Relaxed structures: ScAg

In ScAg, a fraction x of the Ag atoms was replaced by Cu. Every composition used one cell of 8 atoms with 4 of these sites, and the atoms and the lattice relaxed.

Sc4CuAg3 (Im-3m), relaxed in LDA (Quantum ESPRESSO):
{"group": "Im-3m", "cell": {"a": 6.6}, "sites": [["Ag", "6b", 0, 0, 0.5], ["Cu", "2a", 0, 0, 0], ["Sc", "8c", 0.25, 0.25, 0.25]]}

Sc2CuAg (P4/mmm), relaxed in PBEsol (VASP):
{"group": "P4/mmm", "cell": {"a": 4.671, "c": 3.312}, "sites": [["Ag", "1c", 0.5, 0.5, 0], ["Cu", "1a", 0, 0, 0], ["Sc", "2e", 0, 0.5, 0.5]]}

Sc2CuAg (P4/mmm), relaxed in LDA (Quantum ESPRESSO):
{"group": "P4/mmm", "cell": {"a": 4.605, "c": 3.269}, "sites": [["Ag", "1c", 0.5, 0.5, 0], ["Cu", "1a", 0, 0, 0], ["Sc", "2e", 0, 0.5, 0.5]]}

Sc4Cu3Ag (Im-3m), relaxed in LDA (Quantum ESPRESSO):
{"group": "Im-3m", "cell": {"a": 6.432}, "sites": [["Ag", "2a", 0, 0, 0], ["Cu", "6b", 0, 0, 0.5], ["Sc", "8c", 0.25, 0.25, 0.25]]}
